Computed properties of AuCuI2 (P3m1)

AuCuI2 was built from AuCuCl2 (P3m1; itself made from CuCl by substitution) by replacing Cl by I.

Method
We optimised the atoms and lattice with plane-wave PBE in GPAW, keeping the symmetry. We then ran the hybrid PBEsol0 (PySCF) and SCAN (VASP) on the result. For comparison we relaxed it with the machine-learned potential PET-OMat-S.

Computing times, on virtual CPUs of a shared server
Method | k-points | One run
PBE (GPAW) | 8×8×4 | 48 s on 2 CPUs
SCAN (VASP) | 8×8×4 | not given
PBEsol0 (PySCF) | 5×5×2 | not given
PET-OMat-S | n/a | under 1 s on 1 CPU
One run is the wall time to compute the 4-atom cell from scratch, at fixed geometry with those k-points, plus any analysis of its bands, orbitals and charges, which differs between methods.

Spin-orbit coupling is left out of the properties listed below, though the crystal holds I. The formation energy's elemental references include the I2 molecule.

Structure
Trigonal, P3m1 (No. 156), with a = 4.447 Å, c = 7.428 Å
I 1b (1/3, 2/3, 0.524), 1a (0, 0, 0.987)
Cu 1b (1/3, 2/3, 0.878)
Au 1a (0, 0, 0.360)

Cu has 4 I at 2.63 to 2.69 Å; Au has 4 I at 2.77 to 2.84 Å.

Properties
Band gap (eV): PBE gives 0.30, PBEsol0 gives 1.60, SCAN gives 0.40
Formation energy (eV/atom): PBE gives −0.131, PET-OMat-S gives −0.133
Volume per atom (Å³): PBE gives 31.80, PET-OMat-S gives 31.18
Bulk modulus (GPa): PET-OMat-S gives 35
Harmonic-mean electron mass (m_e): PBE gives 0.070
Harmonic-mean hole mass (m_e): PBE gives 0.22
Shear modulus (GPa): PET-OMat-S gives 11
Highest TO phonon at Γ (cm⁻¹): PBE gives 136, PET-OMat-S gives 143

In PBE the gap is direct; the valence edge is mainly Cu d, I p and Au d; the conduction edge is mainly Au s and I s.

Stability
At 0 K, PBE finds no imaginary vibration at the zone centre.